Relaxed structures: PbSiGe2

One point defect at a time was put into PbSiGe2: Pb vacancy; Ge interstitial; H interstitial. The perfect cell has 28 atoms. Its lattice was held, and the atoms relaxed.

A neutral Pb vacancy in PbSiGe2 (R3m), 28-atom cell, relaxed in PBE:
{"group": "R3", "cell": {"a": 11.183, "c": 21.166}, "sites": [["Ge", "3a", 0, 0, 0.3838], ["Ge", "3a", 0, 0, 0.8691], ["Ge", "9b", 0.0277, 0.1545, 0.0512], ["Ge", "9b", 0.0454, 0.2399, 0.5306], ["Ge", "9b", 0.1433, 0.7146, 0.8697], ["Ge", "9b", 0.1449, 0.7172, 0.3843], ["Pb", "9b", 0.0543, 0.2595, 0.6649], ["Pb", "9b", 0.147, 0.7409, 0.0026], ["Si", "3a", 0, 0, 0.4986], ["Si", "9b", 0.0458, 0.2306, 0.1639], ["Si", "9b", 0.1426, 0.7128, 0.4994]]}

A neutral Ge interstitial in PbSiGe2 (R3m), 28-atom cell, relaxed in PBE:
29
Lattice="6.3404 -1.2202 -7.0554 2.1135 -6.101 7.0554 -4.2269 -4.8808 -7.0554" pbc="T T T"
Ge 2.024 -6.288 -11.473
Si -0.631 -5.282 -9.033
Ge 4.468 -7.491 -8.289
Ge 0.087 -7.421 -8.245
Pb 3.999 -5.025 -7.271
Pb 2.272 -8.493 -7.037
Pb 0.804 -4.469 -6.796
Ge 4.156 -5.28 -4.427
Ge 1.809 -8.618 -4.316
Ge 0.018 -4.959 -4.152
Ge 2.168 -1.249 -3.836
Si -0.314 -9.668 -3.673
Ge 4.287 -2.865 -3.711
Si 6.362 -6.176 -3.593
Si -2.166 -6.118 -3.619
Si 2.046 -6.272 -3.478
Si 0.1 -2.549 -3.397
Si 3.19 -10.402 -3.295
Ge 4.967 -9.293 -2.146
Ge -0.031 -9.686 -1.227
Ge 6.182 -6.04 -1.166
Ge 2.468 -6.216 -1.107
Ge -0.055 -2.514 -1.021
Pb 8.392 -7.295 -0.128
Pb 2.134 -3.731 -0.08
Pb 0.268 -7.32 0.149
Pb 4.388 -7.679 0.179
Ge 1.932 -3.586 2.655
Ge 0.194 -7.387 3.005

A neutral H interstitial in PbSiGe2 (R3m), 28-atom cell, relaxed in PBE:
29
Lattice="6.3404 -1.2202 -7.0554 2.1135 -6.101 7.0554 -4.2269 -4.8808 -7.0554" pbc="T T T"
Pb 2.124 -6.141 -14.032
Ge 2.253 -6.117 -11.245
Ge 0.108 -7.377 -8.066
Ge 4.282 -7.331 -8.142
Ge 2.17 -3.703 -8.109
Pb 2.216 -8.575 -6.951
Pb 0.013 -4.888 -7.047
Pb 4.312 -4.9 -6.997
Ge 0.058 -4.881 -4.262
Ge 2.123 -8.566 -4.181
Ge 4.341 -4.999 -4.208
H 3.289 -1.9 -3.914
Si 4.224 -9.789 -3.459
Si -0.059 -9.687 -3.507
Si 6.413 -6.17 -3.484
Si -2.022 -6.087 -3.495
Si 2.153 -6.111 -3.53
Si -0.072 -2.455 -3.515
Si 4.635 -2.681 -3.366
Ge -0.018 -9.797 -1.1
Ge 2.082 -6.101 -1.138
Ge 6.383 -6.108 -1.073
Ge 0.055 -2.446 -1.11
Pb 4.205 -7.308 -0.06
Pb 2.158 -3.684 0.028
Pb 0.03 -7.365 0.051
Ge 3.875 -7.115 2.673
Ge -0.027 -7.362 2.838
Ge 2.101 -3.624 2.818
